Relaxed structures: InB2P3

The amount of Sn in InB2P3 was varied, by putting it in place of one B atom (4-fold site) in cells of 24 and 12 atoms. In each cell the atoms and the lattice relaxed.

Sn substituting for B (4-fold site) in InB2P3 (R3), 12.5% Sn, relaxed in PBE (Quantum ESPRESSO):
24
Lattice="-6.2387 0.0009 -0.0494 3.1202 -5.3885 0.0043 -3.0208 -1.7484 12.4003" pbc="T T T"
B -4.185 -0.044 -0.009
P -4.41 -3.725 1.882
P -1.005 -5.229 2.025
P -0.884 -2.024 1.952
B -0.013 -3.652 2.285
In -3.126 -1.914 3.026
In -3.206 -5.447 3.225
P -5.931 -3.009 5.508
P -2.847 -2.041 5.562
P -3.492 -5.24 5.753
Sn -0.894 -5.21 6.198
B -7.281 -1.706 6.35
B -4.109 -3.361 6.382
P -7.494 -1.794 8.341
P -3.905 -3.279 8.38
P -0.752 -5.631 8.692
B -2.982 -1.823 9.291
In -3.087 -5.369 9.37
In -6.105 -3.497 9.43
P -3.006 -1.824 11.563
P -3.051 -5.394 11.841
P -6.14 -3.571 11.897
B -0.955 -5.405 12.348
B -4.047 -3.587 12.368

Sn substituting for B (4-fold site) in InB2P3 (R3), 25% Sn, relaxed in PBE (Quantum ESPRESSO):
12
Lattice="-6.4348 0.024 -0.0177 -3.2384 5.6316 -0.1748 3.2068 -1.6971 -5.8967" pbc="T T T"
B 1.976 0.061 -5.941
B -1.145 -1.59 -5.77
P -4.585 0.089 -3.967
P -4.164 4.251 -3.904
P -0.772 1.766 -3.737
In -3.194 2.007 -3.212
B 0.099 0.186 -3.033
In -6.471 4.018 -2.942
P -6.238 0.431 -0.846
P -3.025 1.308 -0.756
P -7.008 3.771 -0.501
Sn -4.252 3.661 -0.36
